Relaxed structures: Nb3Cu

In Nb3Cu, a fraction x of the Cu atoms was replaced by Pb. Every composition used one cell of 16 atoms with 4 of these sites, and the atoms and the lattice relaxed.

Nb3Cu (Pm-3n), relaxed in rVV10 (our DFT code):
{"group": "Pm-3n", "cell": {"a": 5.154}, "sites": [["Cu", "2a", 0, 0, 0], ["Nb", "6d", 0, 0.25, 0.5]]}

Nb12Cu3Pb (Fm-3), relaxed in PBEsol (Quantum ESPRESSO):
{"group": "Fm-3", "cell": {"a": 10.246}, "sites": [["Cu", "4b", 0, 0, 0.5], ["Cu", "8c", 0.25, 0.25, 0.25], ["Nb", "48h", 0, 0.2409, 0.3729], ["Pb", "4a", 0, 0, 0]]}

Nb12Cu3Pb (Fm-3), relaxed in rVV10 (our DFT code):
{"group": "Fm-3", "cell": {"a": 10.452}, "sites": [["Cu", "4b", 0, 0, 0.5], ["Cu", "8c", 0.25, 0.25, 0.25], ["Nb", "48h", 0, 0.2403, 0.3731], ["Pb", "4a", 0, 0, 0]]}

Nb12Cu3Pb (Fm-3), relaxed in HSE06 (our DFT code):
{"group": "Fm-3", "cell": {"a": 10.315}, "sites": [["Cu", "4b", 0, 0, 0.5], ["Cu", "8c", 0.25, 0.25, 0.25], ["Nb", "48h", 0, 0.2411, 0.3722], ["Pb", "4a", 0, 0, 0]]}

Nb6CuPb (Pm-3), relaxed in r2SCAN (our DFT code):
{"group": "Pm-3", "cell": {"a": 5.232}, "sites": [["Cu", "1b", 0.5, 0.5, 0.5], ["Nb", "6g", 0, 0.2598, 0.5], ["Pb", "1a", 0, 0, 0]]}

Nb6CuPb (Pm-3), relaxed in PBEsol (Quantum ESPRESSO):
{"group": "Pm-3", "cell": {"a": 5.184}, "sites": [["Cu", "1b", 0.5, 0.5, 0.5], ["Nb", "6g", 0, 0.2597, 0.5], ["Pb", "1a", 0, 0, 0]]}

Nb6CuPb (Pm-3), relaxed in rVV10 (our DFT code):
{"group": "Pm-3", "cell": {"a": 5.288}, "sites": [["Cu", "1b", 0.5, 0.5, 0.5], ["Nb", "6g", 0, 0.2586, 0.5], ["Pb", "1a", 0, 0, 0]]}

Nb6CuPb (Pm-3), relaxed in HSE06 (our DFT code):
{"group": "Pm-3", "cell": {"a": 5.212}, "sites": [["Cu", "1b", 0.5, 0.5, 0.5], ["Nb", "6g", 0, 0.2598, 0.5], ["Pb", "1a", 0, 0, 0]]}

Nb12CuPb3 (Fm-3), relaxed in PBEsol (Quantum ESPRESSO):
{"group": "Fm-3", "cell": {"a": 10.496}, "sites": [["Cu", "4a", 0, 0, 0], ["Nb", "48h", 0, 0.2396, 0.1213], ["Pb", "4b", 0, 0, 0.5], ["Pb", "8c", 0.25, 0.25, 0.25]]}

Nb12CuPb3 (Fm-3), relaxed in rVV10 (our DFT code):
{"group": "Fm-3", "cell": {"a": 10.71}, "sites": [["Cu", "4a", 0, 0, 0], ["Nb", "48h", 0, 0.2389, 0.1218], ["Pb", "4b", 0, 0, 0.5], ["Pb", "8c", 0.25, 0.25, 0.25]]}

Nb12CuPb3 (Fm-3), relaxed in HSE06 (our DFT code):
{"group": "Fm-3", "cell": {"a": 10.559}, "sites": [["Cu", "4a", 0, 0, 0], ["Nb", "48h", 0, 0.2388, 0.1218], ["Pb", "4b", 0, 0, 0.5], ["Pb", "8c", 0.25, 0.25, 0.25]]}

Nb3Pb (Pm-3n), relaxed in r2SCAN (our DFT code):
{"group": "Pm-3n", "cell": {"a": 5.352}, "sites": [["Nb", "6d", 0, 0.25, 0.5], ["Pb", "2a", 0, 0, 0]]}

Nb3Pb (Pm-3n), relaxed in rVV10 (our DFT code):
{"group": "Pm-3n", "cell": {"a": 5.407}, "sites": [["Nb", "6d", 0, 0.25, 0.5], ["Pb", "2a", 0, 0, 0]]}

Nb3Pb (Pm-3n), relaxed in HSE06 (our DFT code):
{"group": "Pm-3n", "cell": {"a": 5.329}, "sites": [["Nb", "6d", 0, 0.25, 0.5], ["Pb", "2a", 0, 0, 0]]}
